Relaxed structures: Rb2Li2ThO4

In Rb2Li2ThO4, one O atom in 16 (4-fold site) was replaced by N, F or S. All runs used one cell of 36 atoms, in which the atoms and the lattice relaxed.

N substituting for O (4-fold site) in Rb2Li2ThO4 (C2/m), 1 in 16, spin-polarized, relaxed in r2SCAN:
36
Lattice="0 7.2633 0 2.5033 3.6316 -6.2625 -10.2723 0 -6.352" pbc="T T T"
Rb -4.268 5.447 -9.915
Rb -4.261 9.079 -9.927
Rb -7.379 3.63 -8.983
Rb -7.379 7.265 -8.983
O -9.489 1.816 -7.639
O -3.126 3.637 -7.595
O -9.472 5.447 -7.633
O -3.126 7.258 -7.595
O -6.053 1.816 -7.122
O 0.357 3.633 -7.08
O -6.008 5.447 -7.074
O 0.357 7.262 -7.08
Li -7.859 1.816 -6.461
Th -10.266 3.633 -6.353
Li -1.478 3.589 -6.441
Li -7.853 5.447 -6.442
Th -10.266 7.262 -6.353
Li -1.478 7.306 -6.441
Th -3.877 5.447 -6.274
Th -3.89 9.079 -6.314
Li -6.289 3.618 -6.184
Li 0.121 5.447 -6.235
Li -6.289 7.277 -6.184
Li 0.105 9.079 -6.166
O -8.109 3.632 -5.552
O -8.109 7.263 -5.552
O -1.715 9.079 -5.543
N -1.791 5.447 -5.394
O -4.692 3.615 -5.023
O 1.712 5.447 -4.991
O -4.692 7.28 -5.023
O 1.733 9.079 -4.978
Rb -0.378 3.602 -3.614
Rb -0.378 7.293 -3.614
Rb -3.526 1.816 -2.709
Rb -3.506 5.447 -2.682

N substituting for O (4-fold site) in Rb2Li2ThO4 (C2/m), 1 in 16, spin-polarized, relaxed in PBEsol:
36
Lattice="0 7.2336 0 2.5 3.6168 -6.2082 -10.2122 0 -6.2781" pbc="T T T"
Rb -4.23 5.425 -9.819
Rb -4.217 9.042 -9.828
Rb -7.338 3.611 -8.885
Rb -7.338 7.239 -8.885
O -9.44 1.808 -7.556
O -3.111 3.62 -7.521
O -9.421 5.425 -7.548
O -3.111 7.23 -7.521
O -6.011 1.808 -7.056
O 0.365 3.618 -7.024
O -5.957 5.425 -7.007
O 0.365 7.233 -7.024
Li -7.817 1.808 -6.387
Li -1.472 3.58 -6.382
Li -7.813 5.425 -6.362
Li -1.472 7.271 -6.382
Th -10.206 3.618 -6.281
Th -10.206 7.232 -6.281
Th -3.84 5.425 -6.205
Li 0.132 5.425 -6.173
Th -3.859 9.042 -6.248
Li -6.238 3.599 -6.117
Li -6.238 7.251 -6.117
Li 0.119 9.042 -6.109
O -8.059 3.618 -5.481
O -8.059 7.232 -5.481
O -1.699 9.042 -5.475
N -1.786 5.425 -5.351
O -4.649 3.6 -4.967
O -4.649 7.251 -4.967
O 1.725 5.425 -4.947
O 1.745 9.042 -4.934
Rb -0.38 3.591 -3.592
Rb -0.38 7.259 -3.592
Rb -3.512 1.808 -2.667
Rb -3.476 5.425 -2.653

F substituting for O (4-fold site) in Rb2Li2ThO4 (C2/m), 1 in 16, relaxed in r2SCAN:
36
Lattice="0 7.2728 0 2.7424 3.6364 -6.4828 -10.2516 0 -6.1825" pbc="T T T"
Rb -4 5.455 -10.076
Rb -4.109 9.091 -10.08
Rb -7.226 3.646 -8.944
Rb -7.226 7.263 -8.944
O -9.499 1.818 -7.522
O -3.056 3.689 -7.549
O -9.462 5.455 -7.51
O -3.056 7.22 -7.549
O -5.968 1.818 -7.064
O 0.544 3.64 -7.113
O 0.544 7.269 -7.113
O -5.993 5.455 -7.024
Li -1.303 3.574 -6.58
Li -1.303 7.335 -6.58
Li -7.824 1.818 -6.418
Li -7.817 5.455 -6.402
Th -3.788 1.818 -6.294
Th -3.9 5.455 -6.271
Li 0.448 5.455 -6.341
Th -10.225 3.643 -6.198
Th -10.225 7.266 -6.198
Li 0.347 9.091 -6.248
Li -6.246 3.596 -6.125
Li -6.246 7.314 -6.125
F -1.335 5.455 -5.89
O -1.546 9.091 -5.698
O -8.04 3.628 -5.481
O -8.04 7.281 -5.481
O 2.05 5.455 -5.171
O 2.065 9.091 -5.16
O -4.615 3.625 -5.014
O -4.615 7.284 -5.014
Rb -0.174 3.619 -3.753
Rb -0.174 7.29 -3.753
Rb -3.495 1.818 -2.558
Rb -3.651 5.455 -2.438

F substituting for O (4-fold site) in Rb2Li2ThO4 (C2/m), 1 in 16, relaxed in PBEsol:
36
Lattice="0 7.2533 0 2.8016 3.6266 -6.4983 -10.1355 0 -6.0544" pbc="T T T"
Rb -3.832 5.44 -10.077
Rb -3.921 9.067 -10.07
Rb -7.05 3.631 -8.837
Rb -7.05 7.249 -8.837
O -2.971 3.674 -7.515
O -2.971 7.206 -7.515
O -9.454 1.813 -7.39
O -9.435 5.44 -7.379
O 0.572 3.642 -7.087
O 0.572 7.238 -7.087
O -5.88 1.813 -6.937
O -5.922 5.44 -6.942
Li -1.252 3.548 -6.548
Li -1.252 7.331 -6.548
Li -7.751 1.813 -6.337
Th -3.695 1.813 -6.259
Li -7.752 5.44 -6.329
Th -3.815 5.44 -6.283
Li 0.482 5.44 -6.275
Li 0.406 9.067 -6.212
Li -6.142 3.591 -6.03
Li -6.142 7.289 -6.03
F -1.317 5.44 -5.684
O -1.48 9.067 -5.642
O -7.943 3.622 -5.401
O -7.943 7.258 -5.401
O 2.114 5.44 -5.177
O 2.117 9.067 -5.17
O -4.445 3.64 -4.974
O -4.445 7.24 -4.974
Rb -0.102 3.596 -3.732
Rb -0.102 7.284 -3.732
Rb -3.383 1.813 -2.523
Rb -3.498 5.44 -2.45
Th 0.003 3.631 -0.005
Th 0.003 7.249 -0.005

S substituting for O (4-fold site) in Rb2Li2ThO4 (C2/m), 1 in 16, relaxed in r2SCAN:
36
Lattice="0 7.2798 0 2.4584 3.6399 -6.3189 -10.6015 0 -6.6147" pbc="T T T"
Th -8.114 7.285 -12.914
Th -8.114 10.915 -12.914
Rb -4.494 5.46 -10.252
Rb -4.527 9.1 -10.211
Rb -7.625 3.649 -9.269
Rb -7.625 7.271 -9.269
O -9.776 1.82 -7.873
O -9.778 5.46 -7.866
O -3.345 3.67 -7.778
O -3.345 7.25 -7.778
O -6.294 1.82 -7.365
O -6.386 5.46 -7.41
O 0.31 3.655 -7.115
O 0.31 7.264 -7.115
Li -8.167 1.82 -6.71
Li -8.167 5.46 -6.694
Th -4.289 5.46 -6.602
Li -1.585 3.544 -6.523
Li -6.612 3.588 -6.462
Li -6.612 7.332 -6.462
Li -1.585 7.376 -6.523
Th -4.112 9.1 -6.507
Li 0.156 5.46 -6.251
Li 0.034 9.1 -6.249
O -8.409 3.637 -5.787
O -8.409 7.283 -5.787
O -1.911 9.1 -5.762
O -5.015 3.637 -5.318
O -5.015 7.282 -5.318
S -1.901 5.46 -5.154
O 1.764 5.46 -5.024
O 1.702 9.1 -5.019
Rb -0.244 3.515 -3.518
Rb -0.244 7.404 -3.518
Rb -3.574 1.82 -2.774
Rb -3.72 5.46 -2.651

S substituting for O (4-fold site) in Rb2Li2ThO4 (C2/m), 1 in 16, relaxed in PBEsol:
36
Lattice="0 7.2494 0 2.448 3.6247 -6.2642 -10.5433 0 -6.5523" pbc="T T T"
Th -8.07 7.254 -12.797
Th -8.07 10.869 -12.797
Rb -4.459 5.437 -10.173
Rb -4.492 9.062 -10.131
Rb -7.582 3.634 -9.182
Rb -7.582 7.24 -9.182
O -9.736 1.812 -7.801
O -9.738 5.437 -7.793
O -3.319 3.655 -7.703
O -3.319 7.219 -7.703
O -6.347 5.437 -7.357
O -6.253 1.812 -7.311
O 0.309 3.64 -7.056
O 0.309 7.234 -7.056
Li -8.13 1.812 -6.646
Li -8.13 5.437 -6.631
Li -1.59 3.533 -6.463
Th -4.257 5.437 -6.542
Li -1.59 7.341 -6.463
Th -4.087 9.062 -6.45
Li -6.567 3.577 -6.411
Li -6.567 7.297 -6.411
Li 0.158 5.437 -6.193
Li 0.039 9.062 -6.186
O -8.365 3.622 -5.725
O -8.365 7.252 -5.725
O -1.909 9.062 -5.69
O -4.977 3.625 -5.272
O -4.977 7.249 -5.272
S -1.893 5.437 -5.094
O 1.761 5.437 -4.978
O 1.699 9.062 -4.975
Rb -0.241 3.504 -3.495
Rb -0.241 7.37 -3.495
Rb -3.549 1.812 -2.732
Rb -3.684 5.437 -2.619
